Relaxed structures: GaAl2N3

Biaxial strain was applied to GaAl2N3 in the (0001) plane. Positive strain is tensile. The atoms and the rest of the lattice relaxed, so that the only stress is the imposed one.

GaAl2N3 (P63mc), relaxed in SCAN+rVV10 (VASP):
{"group": "P6_3mc", "cell": {"a": 3.123, "c": 15.142}, "sites": [["Al", "2b", "1/3", "2/3", 0.0016], ["Al", "2b", "1/3", "2/3", 0.6648], ["Ga", "2b", "1/3", "2/3", 0.3341], ["N", "2b", "1/3", "2/3", 0.1263], ["N", "2b", "1/3", "2/3", 0.4636], ["N", "2b", "1/3", "2/3", 0.7896]]}

GaAl2N3 (P63mc), -1% biaxial strain in the (0001) plane, relaxed in r2SCAN (VASP):
{"group": "P6_3mc", "cell": {"a": 3.1, "c": 15.249}, "sites": [["Al", "2b", "1/3", "2/3", 0.0019], ["Al", "2b", "1/3", "2/3", 0.6654], ["Ga", "2b", "1/3", "2/3", 0.3343], ["N", "2b", "1/3", "2/3", 0.126], ["N", "2b", "1/3", "2/3", 0.4631], ["N", "2b", "1/3", "2/3", 0.7893]]}

GaAl2N3 (P63mc), -1% biaxial strain in the (0001) plane, relaxed in PBEsol (VASP):
{"group": "P6_3mc", "cell": {"a": 3.104, "c": 15.259}, "sites": [["Al", "2b", "1/3", "2/3", 0.0017], ["Al", "2b", "1/3", "2/3", 0.6655], ["Ga", "2b", "1/3", "2/3", 0.3343], ["N", "2b", "1/3", "2/3", 0.126], ["N", "2b", "1/3", "2/3", 0.4627], ["N", "2b", "1/3", "2/3", 0.7898]]}

GaAl2N3 (P63mc), -1% biaxial strain in the (0001) plane, relaxed in SCAN+rVV10 (VASP):
{"group": "P6_3mc", "cell": {"a": 3.092, "c": 15.218}, "sites": [["Al", "2b", "1/3", "2/3", 0.0017], ["Al", "2b", "1/3", "2/3", 0.6656], ["Ga", "2b", "1/3", "2/3", 0.3343], ["N", "2b", "1/3", "2/3", 0.1259], ["N", "2b", "1/3", "2/3", 0.463], ["N", "2b", "1/3", "2/3", 0.7895]]}

GaAl2N3 (P63mc), -0.5% biaxial strain in the (0001) plane, relaxed in r2SCAN (VASP):
{"group": "P6_3mc", "cell": {"a": 3.116, "c": 15.211}, "sites": [["Al", "2b", "1/3", "2/3", 0.0017], ["Al", "2b", "1/3", "2/3", 0.6652], ["Ga", "2b", "1/3", "2/3", 0.334], ["N", "2b", "1/3", "2/3", 0.1262], ["N", "2b", "1/3", "2/3", 0.4633], ["N", "2b", "1/3", "2/3", 0.7895]]}

GaAl2N3 (P63mc), -0.5% biaxial strain in the (0001) plane, relaxed in PBEsol (VASP):
{"group": "P6_3mc", "cell": {"a": 3.119, "c": 15.218}, "sites": [["Al", "2b", "1/3", "2/3", 0.0015], ["Al", "2b", "1/3", "2/3", 0.6653], ["Ga", "2b", "1/3", "2/3", 0.3341], ["N", "2b", "1/3", "2/3", 0.1262], ["N", "2b", "1/3", "2/3", 0.4629], ["N", "2b", "1/3", "2/3", 0.79]]}

GaAl2N3 (P63mc), -0.5% biaxial strain in the (0001) plane, relaxed in SCAN+rVV10 (VASP):
{"group": "P6_3mc", "cell": {"a": 3.108, "c": 15.186}, "sites": [["Al", "2b", "1/3", "2/3", 0.0015], ["Al", "2b", "1/3", "2/3", 0.6654], ["Ga", "2b", "1/3", "2/3", 0.3342], ["N", "2b", "1/3", "2/3", 0.1261], ["N", "2b", "1/3", "2/3", 0.4632], ["N", "2b", "1/3", "2/3", 0.7897]]}

GaAl2N3 (P63mc), +0.5% biaxial strain in the (0001) plane, relaxed in r2SCAN (VASP):
{"group": "P6_3mc", "cell": {"a": 3.147, "c": 15.134}, "sites": [["Al", "2b", "1/3", "2/3", 0.0013], ["Al", "2b", "1/3", "2/3", 0.6648], ["Ga", "2b", "1/3", "2/3", 0.3335], ["N", "2b", "1/3", "2/3", 0.1266], ["N", "2b", "1/3", "2/3", 0.4637], ["N", "2b", "1/3", "2/3", 0.79]]}

GaAl2N3 (P63mc), +0.5% biaxial strain in the (0001) plane, relaxed in PBEsol (VASP):
{"group": "P6_3mc", "cell": {"a": 3.151, "c": 15.137}, "sites": [["Al", "2b", "1/3", "2/3", 0.0011], ["Al", "2b", "1/3", "2/3", 0.6648], ["Ga", "2b", "1/3", "2/3", 0.3336], ["N", "2b", "1/3", "2/3", 0.1267], ["N", "2b", "1/3", "2/3", 0.4634], ["N", "2b", "1/3", "2/3", 0.7905]]}

GaAl2N3 (P63mc), +0.5% biaxial strain in the (0001) plane, relaxed in SCAN+rVV10 (VASP):
{"group": "P6_3mc", "cell": {"a": 3.139, "c": 15.098}, "sites": [["Al", "2b", "1/3", "2/3", 0.0014], ["Al", "2b", "1/3", "2/3", 0.6645], ["Ga", "2b", "1/3", "2/3", 0.3338], ["N", "2b", "1/3", "2/3", 0.1266], ["N", "2b", "1/3", "2/3", 0.4638], ["N", "2b", "1/3", "2/3", 0.7899]]}

GaAl2N3 (P63mc), +1% biaxial strain in the (0001) plane, relaxed in r2SCAN (VASP):
{"group": "P6_3mc", "cell": {"a": 3.163, "c": 15.095}, "sites": [["Al", "2b", "1/3", "2/3", 0.0011], ["Al", "2b", "1/3", "2/3", 0.6646], ["Ga", "2b", "1/3", "2/3", 0.3333], ["N", "2b", "1/3", "2/3", 0.1268], ["N", "2b", "1/3", "2/3", 0.4639], ["N", "2b", "1/3", "2/3", 0.7902]]}

GaAl2N3 (P63mc), +1% biaxial strain in the (0001) plane, relaxed in PBEsol (VASP):
{"group": "P6_3mc", "cell": {"a": 3.166, "c": 15.096}, "sites": [["Al", "2b", "1/3", "2/3", 0.0009], ["Al", "2b", "1/3", "2/3", 0.6646], ["Ga", "2b", "1/3", "2/3", 0.3333], ["N", "2b", "1/3", "2/3", 0.1269], ["N", "2b", "1/3", "2/3", 0.4636], ["N", "2b", "1/3", "2/3", 0.7907]]}

GaAl2N3 (P63mc), +1% biaxial strain in the (0001) plane, relaxed in SCAN+rVV10 (VASP):
{"group": "P6_3mc", "cell": {"a": 3.155, "c": 15.064}, "sites": [["Al", "2b", "1/3", "2/3", 0.0013], ["Al", "2b", "1/3", "2/3", 0.6644], ["Ga", "2b", "1/3", "2/3", 0.3335], ["N", "2b", "1/3", "2/3", 0.1268], ["N", "2b", "1/3", "2/3", 0.464], ["N", "2b", "1/3", "2/3", 0.7901]]}

GaAl2N3 (P63mc), +1% biaxial strain in the (0001) plane, other dimensions held, relaxed in r2SCAN (VASP):
{"group": "P6_3mc", "cell": {"a": 3.163, "c": 15.172}, "sites": [["Al", "2b", "1/3", "2/3", 0.0013], ["Al", "2b", "1/3", "2/3", 0.6648], ["Ga", "2b", "1/3", "2/3", 0.3334], ["N", "2b", "1/3", "2/3", 0.1267], ["N", "2b", "1/3", "2/3", 0.4638], ["N", "2b", "1/3", "2/3", 0.7901]]}

GaAl2N3 (P63mc), +1% biaxial strain in the (0001) plane, other dimensions held, relaxed in PBEsol (VASP):
{"group": "P6_3mc", "cell": {"a": 3.166, "c": 15.178}, "sites": [["Al", "2b", "1/3", "2/3", 0.001], ["Al", "2b", "1/3", "2/3", 0.6648], ["Ga", "2b", "1/3", "2/3", 0.3335], ["N", "2b", "1/3", "2/3", 0.1267], ["N", "2b", "1/3", "2/3", 0.4634], ["N", "2b", "1/3", "2/3", 0.7905]]}

GaAl2N3 (P63mc), +1% biaxial strain in the (0001) plane, other dimensions held, relaxed in SCAN+rVV10 (VASP):
{"group": "P6_3mc", "cell": {"a": 3.155, "c": 15.144}, "sites": [["Al", "2b", "1/3", "2/3", 0.0014], ["Al", "2b", "1/3", "2/3", 0.6646], ["Ga", "2b", "1/3", "2/3", 0.3335], ["N", "2b", "1/3", "2/3", 0.1267], ["N", "2b", "1/3", "2/3", 0.4639], ["N", "2b", "1/3", "2/3", 0.7899]]}
